Computed properties of Ta4InTe4Se4 (F-43m)

Ta4InTe4Se4 was derived from Ta4GaTe4Se4 (F-43m) by replacing Ga by In.

Method
The geometry is from r2SCAN (our DFT code, 500 eV cutoff) under symmetry constraints. Values from PBE (VASP), the machine-learned potential MACE-MPA-0 and PBEsol (our DFT code) follow a separate relaxation.

Computing times, on virtual CPUs of a shared Intel Xeon (Granite Rapids) server
Method | k-points | One run
r2SCAN (our DFT code) | 5×5×5 | 2.7 min on 1 CPU
r2SCAN (VASP) | 5×5×5 | not given
PBE (VASP) | 5×5×5 | not given
PBEsol (our DFT code) | 5×5×5 | 32 s on 1 CPU
r2SCAN (our DFT code, second run) | 5×5×5 | 66 s on 1 CPU
MACE-MPA-0 | n/a | under 1 s on 1 CPU
One run is the wall time to compute the 13-atom cell from scratch, at fixed geometry with those k-points, plus any analysis of its bands, orbitals and charges, which differs between methods.

The density of states is a broadened average over interpolated bands, and can be 20% or more from the value at the Fermi level itself. The orbitals' densities at the program's own Fermi level add up to more than the r2SCAN density of states. Two such values in three are over 10% too low, and some by half.

Structure
data_Ta4InTe4Se4
_symmetry_space_group_name_H-M 'F-43m'
_symmetry_Int_Tables_number 216
_cell_length_a 11.12
_cell_length_b 11.12
_cell_length_c 11.12
_cell_angle_alpha 90
_cell_angle_beta 90
_cell_angle_gamma 90
loop_
_atom_site_label
_atom_site_fract_x
_atom_site_fract_y
_atom_site_fract_z
In1 0.25 0.25 0.25
Se1 0.1219 0.1219 0.6219
Te1 0.1097 0.1097 0.1097
Ta1 0.1532 0.1532 0.8468

Properties
Formation energy (eV/atom): r2SCAN gives −0.655, PBE gives −0.544, MACE-MPA-0 gives −0.571, PBEsol gives −0.552
Volume per atom (Å³): r2SCAN gives 26.44, PBE gives 26.85, MACE-MPA-0 gives 26.81, PBEsol gives 25.55
Bulk modulus (GPa): MACE-MPA-0 gives 53
Density of states within 0.4 eV of E_F (states/eV per atom): r2SCAN gives 0.41, PBE gives 0.43, PBEsol gives 0.41

It has no band gap in r2SCAN, and the states at the Fermi level are mainly Ta d.

Stability
At 0 K, MACE-MPA-0 finds no imaginary vibration at the zone centre.